Relaxed structures: Hg6S4SeTe

A uniaxial stress strained Hg6S4SeTe along [11-20]. Positive strain is tensile. Indices refer to the conventional cell of the ordered crystal (P3m1). The atoms and the rest of the lattice relaxed, so that the only stress is the imposed one.

Hg6S4SeTe (P3m1), relaxed in LDA (CP2K):
{"group": "P3m1", "cell": {"a": 4.219, "c": 20.821}, "sites": [["Hg", "1a", 0, 0, 0.1587], ["Hg", "1a", 0, 0, 0.5106], ["Hg", "1a", 0, 0, 0.8417], ["Hg", "1b", "1/3", "2/3", 0.0002], ["Hg", "1b", "1/3", "2/3", 0.3155], ["Hg", "1b", "1/3", "2/3", 0.6693], ["S", "1a", 0, 0, 0.037], ["S", "1b", "1/3", "2/3", 0.1958], ["S", "1b", "1/3", "2/3", 0.5478], ["S", "1b", "1/3", "2/3", 0.8783], ["Se", "1a", 0, 0, 0.715], ["Te", "1a", 0, 0, 0.3761]]}

Hg6S4SeTe (P3m1), -1% uniaxial strain along [11-20], relaxed in r2SCAN (VASP):
{"group": "Cm", "cell": {"a": 7.491, "b": 4.257, "c": 21.207, "beta": 90.07}, "sites": [["Hg", "2a", 0.0009, 0, 0.1586], ["Hg", "2a", 0.0013, 0, 0.4901], ["Hg", "2a", 0.1659, 0.5, 0.9999], ["Hg", "2a", 0.1662, 0.5, 0.3309], ["Hg", "2a", 0.1674, 0.5, 0.6837], ["Hg", "2a", 0.4996, 0.5, 0.8411], ["S", "2a", 0.1685, 0.5, 0.8035], ["S", "2a", 0.1696, 0.5, 0.1216], ["S", "2a", 0.1697, 0.5, 0.4524], ["S", "2a", 0.4968, 0.5, 0.9626], ["Se", "2a", 0.4969, 0.5, 0.2853], ["Te", "2a", 0.4971, 0.5, 0.6243]]}

Hg6S4SeTe (P3m1), -1% uniaxial strain along [11-20], relaxed in PBEsol (VASP):
{"group": "Cm", "cell": {"a": 7.424, "b": 4.219, "c": 21.037, "beta": 90.06}, "sites": [["Hg", "2a", 0.0007, 0, 0.1584], ["Hg", "2a", 0.0009, 0, 0.4901], ["Hg", "2a", 0.166, 0.5, 0.9998], ["Hg", "2a", 0.1662, 0.5, 0.3311], ["Hg", "2a", 0.1679, 0.5, 0.6839], ["Hg", "2a", 0.4996, 0.5, 0.841], ["S", "2a", 0.1685, 0.5, 0.8036], ["S", "2a", 0.1694, 0.5, 0.4525], ["S", "2a", 0.1695, 0.5, 0.1215], ["S", "2a", 0.497, 0.5, 0.9625], ["Se", "2a", 0.4969, 0.5, 0.2852], ["Te", "2a", 0.4975, 0.5, 0.6242]]}

Hg6S4SeTe (P3m1), -1% uniaxial strain along [11-20], relaxed in LDA (CP2K):
{"group": "Cm", "cell": {"a": 7.352, "b": 4.177, "c": 20.858, "beta": 90.08}, "sites": [["Hg", "2a", 0.0009, 0, 0.1584], ["Hg", "2a", 0.0016, 0, 0.4895], ["Hg", "2a", 0.1659, 0.5, 0], ["Hg", "2a", 0.1661, 0.5, 0.3309], ["Hg", "2a", 0.1671, 0.5, 0.6847], ["Hg", "2a", 0.4996, 0.5, 0.8414], ["S", "2a", 0.1685, 0.5, 0.8041], ["S", "2a", 0.1697, 0.5, 0.1216], ["S", "2a", 0.1701, 0.5, 0.4521], ["S", "2a", 0.4968, 0.5, 0.9628], ["Se", "2a", 0.4968, 0.5, 0.2849], ["Te", "2a", 0.4969, 0.5, 0.6238]]}

Hg6S4SeTe (P3m1), -2% uniaxial strain along [11-20], relaxed in r2SCAN (VASP):
{"group": "Cm", "cell": {"a": 7.528, "b": 4.214, "c": 21.251, "beta": 90.13}, "sites": [["Hg", "2a", 0.0017, 0, 0.1588], ["Hg", "2a", 0.0029, 0, 0.4904], ["Hg", "2a", 0.1653, 0.5, 0.0001], ["Hg", "2a", 0.1664, 0.5, 0.3311], ["Hg", "2a", 0.1666, 0.5, 0.6839], ["Hg", "2a", 0.4991, 0.5, 0.8413], ["S", "2a", 0.17, 0.5, 0.8033], ["S", "2a", 0.1724, 0.5, 0.1214], ["S", "2a", 0.1731, 0.5, 0.4522], ["S", "2a", 0.494, 0.5, 0.9624], ["Se", "2a", 0.4946, 0.5, 0.2851], ["Te", "2a", 0.4937, 0.5, 0.6241]]}

Hg6S4SeTe (P3m1), -2% uniaxial strain along [11-20], relaxed in PBEsol (VASP):
{"group": "Cm", "cell": {"a": 7.461, "b": 4.176, "c": 21.082, "beta": 90.13}, "sites": [["Hg", "2a", 0.0016, 0, 0.1586], ["Hg", "2a", 0.0027, 0, 0.4903], ["Hg", "2a", 0.1655, 0.5, 0], ["Hg", "2a", 0.1665, 0.5, 0.3314], ["Hg", "2a", 0.1668, 0.5, 0.6841], ["Hg", "2a", 0.4989, 0.5, 0.8412], ["S", "2a", 0.1699, 0.5, 0.8033], ["S", "2a", 0.1724, 0.5, 0.1213], ["S", "2a", 0.173, 0.5, 0.4524], ["S", "2a", 0.4942, 0.5, 0.9623], ["Se", "2a", 0.4947, 0.5, 0.285], ["Te", "2a", 0.4938, 0.5, 0.624]]}

Hg6S4SeTe (P3m1), -2% uniaxial strain along [11-20], relaxed in LDA (CP2K):
{"group": "Cm", "cell": {"a": 7.388, "b": 4.135, "c": 20.902, "beta": 90.16}, "sites": [["Hg", "2a", 0.0017, 0, 0.1586], ["Hg", "2a", 0.0032, 0, 0.4898], ["Hg", "2a", 0.1654, 0.5, 0.0002], ["Hg", "2a", 0.1662, 0.5, 0.6848], ["Hg", "2a", 0.1665, 0.5, 0.3311], ["Hg", "2a", 0.4991, 0.5, 0.8416], ["S", "2a", 0.17, 0.5, 0.8038], ["S", "2a", 0.1725, 0.5, 0.1214], ["S", "2a", 0.1736, 0.5, 0.4519], ["S", "2a", 0.494, 0.5, 0.9626], ["Se", "2a", 0.4946, 0.5, 0.2847], ["Te", "2a", 0.4932, 0.5, 0.6236]]}

Hg6S4SeTe (P3m1), -3% uniaxial strain along [11-20], relaxed in r2SCAN (VASP):
{"group": "Cm", "cell": {"a": 7.563, "b": 4.171, "c": 21.296, "beta": 90.19}, "sites": [["Hg", "2a", 0.0021, 0, 0.159], ["Hg", "2a", 0.0037, 0, 0.4906], ["Hg", "2a", 0.1651, 0.5, 0.0003], ["Hg", "2a", 0.1666, 0.5, 0.3314], ["Hg", "2a", 0.1667, 0.5, 0.6841], ["Hg", "2a", 0.4986, 0.5, 0.8415], ["S", "2a", 0.1716, 0.5, 0.803], ["S", "2a", 0.1749, 0.5, 0.1211], ["S", "2a", 0.1759, 0.5, 0.452], ["S", "2a", 0.4914, 0.5, 0.9621], ["Se", "2a", 0.4923, 0.5, 0.2849], ["Te", "2a", 0.4911, 0.5, 0.6239]]}

Hg6S4SeTe (P3m1), -3% uniaxial strain along [11-20], relaxed in PBEsol (VASP):
{"group": "Cm", "cell": {"a": 7.496, "b": 4.134, "c": 21.127, "beta": 90.19}, "sites": [["Hg", "2a", 0.0018, 0, 0.1589], ["Hg", "2a", 0.0032, 0, 0.4906], ["Hg", "2a", 0.1654, 0.5, 0.0002], ["Hg", "2a", 0.1668, 0.5, 0.3316], ["Hg", "2a", 0.1671, 0.5, 0.6843], ["Hg", "2a", 0.4984, 0.5, 0.8414], ["S", "2a", 0.1715, 0.5, 0.8031], ["S", "2a", 0.1747, 0.5, 0.1211], ["S", "2a", 0.1756, 0.5, 0.4522], ["S", "2a", 0.4917, 0.5, 0.9621], ["Se", "2a", 0.4924, 0.5, 0.2848], ["Te", "2a", 0.4914, 0.5, 0.6237]]}

Hg6S4SeTe (P3m1), -3% uniaxial strain along [11-20], relaxed in LDA (CP2K):
{"group": "Cm", "cell": {"a": 7.424, "b": 4.093, "c": 20.946, "beta": 90.22}, "sites": [["Hg", "2a", 0.002, 0, 0.1589], ["Hg", "2a", 0.0041, 0, 0.49], ["Hg", "2a", 0.1653, 0.5, 0.0004], ["Hg", "2a", 0.1661, 0.5, 0.685], ["Hg", "2a", 0.1668, 0.5, 0.3313], ["Hg", "2a", 0.4985, 0.5, 0.8418], ["S", "2a", 0.1715, 0.5, 0.8036], ["S", "2a", 0.175, 0.5, 0.1212], ["S", "2a", 0.1765, 0.5, 0.4517], ["S", "2a", 0.4914, 0.5, 0.9624], ["Se", "2a", 0.4923, 0.5, 0.2845], ["Te", "2a", 0.4905, 0.5, 0.6233]]}

Hg6S4SeTe (P3m1), -3% uniaxial strain along [11-20], other dimensions held, relaxed in r2SCAN (VASP):
{"group": "Cm", "cell": {"a": 7.447, "b": 4.171, "c": 21.169, "beta": 90.0}, "sites": [["Hg", "2a", 0.0018, 0, 0.159], ["Hg", "2a", 0.0034, 0, 0.4906], ["Hg", "2a", 0.1653, 0.5, 0.0003], ["Hg", "2a", 0.166, 0.5, 0.6844], ["Hg", "2a", 0.1661, 0.5, 0.3316], ["Hg", "2a", 0.4985, 0.5, 0.8416], ["S", "2a", 0.1699, 0.5, 0.8031], ["S", "2a", 0.173, 0.5, 0.1211], ["S", "2a", 0.174, 0.5, 0.452], ["S", "2a", 0.494, 0.5, 0.9622], ["Se", "2a", 0.4945, 0.5, 0.2847], ["Te", "2a", 0.4935, 0.5, 0.6235]]}

Hg6S4SeTe (P3m1), -3% uniaxial strain along [11-20], other dimensions held, relaxed in PBEsol (VASP):
{"group": "Cm", "cell": {"a": 7.381, "b": 4.134, "c": 20.999, "beta": 90.0}, "sites": [["Hg", "2a", 0.0017, 0, 0.1588], ["Hg", "2a", 0.0027, 0, 0.4905], ["Hg", "2a", 0.1655, 0.5, 0.0002], ["Hg", "2a", 0.1664, 0.5, 0.3318], ["Hg", "2a", 0.1665, 0.5, 0.6846], ["Hg", "2a", 0.4982, 0.5, 0.8415], ["S", "2a", 0.1697, 0.5, 0.8033], ["S", "2a", 0.1729, 0.5, 0.1211], ["S", "2a", 0.1736, 0.5, 0.4521], ["S", "2a", 0.4942, 0.5, 0.9622], ["Se", "2a", 0.4947, 0.5, 0.2846], ["Te", "2a", 0.4939, 0.5, 0.6234]]}

Hg6S4SeTe (P3m1), -3% uniaxial strain along [11-20], other dimensions held, relaxed in LDA (CP2K):
{"group": "Cm", "cell": {"a": 7.308, "b": 4.093, "c": 20.821, "beta": 90.0}, "sites": [["Hg", "2a", 0.0019, 0, 0.1588], ["Hg", "2a", 0.0037, 0, 0.4899], ["Hg", "2a", 0.1652, 0.5, 0.0004], ["Hg", "2a", 0.1655, 0.5, 0.6853], ["Hg", "2a", 0.1661, 0.5, 0.3315], ["Hg", "2a", 0.4985, 0.5, 0.8419], ["S", "2a", 0.17, 0.5, 0.8038], ["S", "2a", 0.1732, 0.5, 0.1211], ["S", "2a", 0.1745, 0.5, 0.4517], ["S", "2a", 0.4939, 0.5, 0.9624], ["Se", "2a", 0.4945, 0.5, 0.2842], ["Te", "2a", 0.493, 0.5, 0.623]]}
